Ag2SnS2Se (Cmc21)

The starting structure is a calculated one from the Alexandria database (agm004751326).

How was it computed?
The geometry is from HSE06 (our DFT code, 420 eV cutoff) under symmetry constraints. Single-point runs followed with the hybrid HISS+SOC (our DFT code). Values from r2SCAN (our DFT code) follow a separate relaxation.

Computing times, on virtual CPUs of a shared AMD EPYC server
Method | k-points | One run
HSE06 (our DFT code) | 4×4×4 | 2 min on 4 CPUs
HSE06 (VASP) | 3×3×3 | not given
r2SCAN (our DFT code) | 4×4×4 | 98 s on 1 CPU
r2SCAN+D3(BJ) (our DFT code) | 4×4×4 | 61 s on 1 CPU
HISS+SOC (our DFT code) | 2×2×2 | 2.3 min on 4 CPUs
One run is the wall time to compute the 12-atom cell from scratch, at fixed geometry with those k-points, plus any analysis of its bands, orbitals and charges, which differs between methods. Semilocal runs correct the energies, forces and stresses of HSE06 (VASP) for a coarse k-mesh, and a single run's time leaves them out.

The formation energy's elemental references include the S8 molecule. HISS is a doubly range-separated hybrid on PBE, with exact exchange only at middle range.

What does the calculation predict?
Property | HSE06 | r2SCAN | HISS+SOC
Band gap (eV) | 1.14 | 0.46 | 1.57
Formation energy (eV/atom) | −0.327 | −0.319 | n/a
Volume per atom (Å³) | 25.92 | 25.61 | n/a
Harmonic-mean electron mass (m_e) | n/a | 0.092 | n/a
Harmonic-mean hole mass (m_e) | n/a | 0.24 | n/a

In HSE06 the gap is direct; the valence edge is mainly S p and Ag d. PBEsol in our DFT code disagrees on the band gap, giving 0.02 eV. Local-orbital LDA in the program CP2K disagrees on the band gap, giving 0.04 eV.

What is known of its stability?
At 0 K, PBEsol in our DFT code finds no imaginary vibration at the zone centre.

Where are the atoms?
data_Ag2SnS2Se
_symmetry_space_group_name_H-M 'Cmc21'
_symmetry_Int_Tables_number 36
_cell_length_a 12.444
_cell_length_b 7.278
_cell_length_c 6.87
_cell_angle_alpha 90
_cell_angle_beta 90
_cell_angle_gamma 90
loop_
_atom_site_label
_atom_site_fract_x
_atom_site_fract_y
_atom_site_fract_z
S1 0.1615 0.1786 0.1314
Se1 0 0.6643 0.1567
Ag1 0.3261 0.3512 0.0006
Sn1 0 0.3266 0.038

Ag has 3 S at 2.55 to 2.57 and 1 Se at 2.77 Å; Sn has 2 S at 2.37 and 2 Se at 2.59 to 2.62 Å.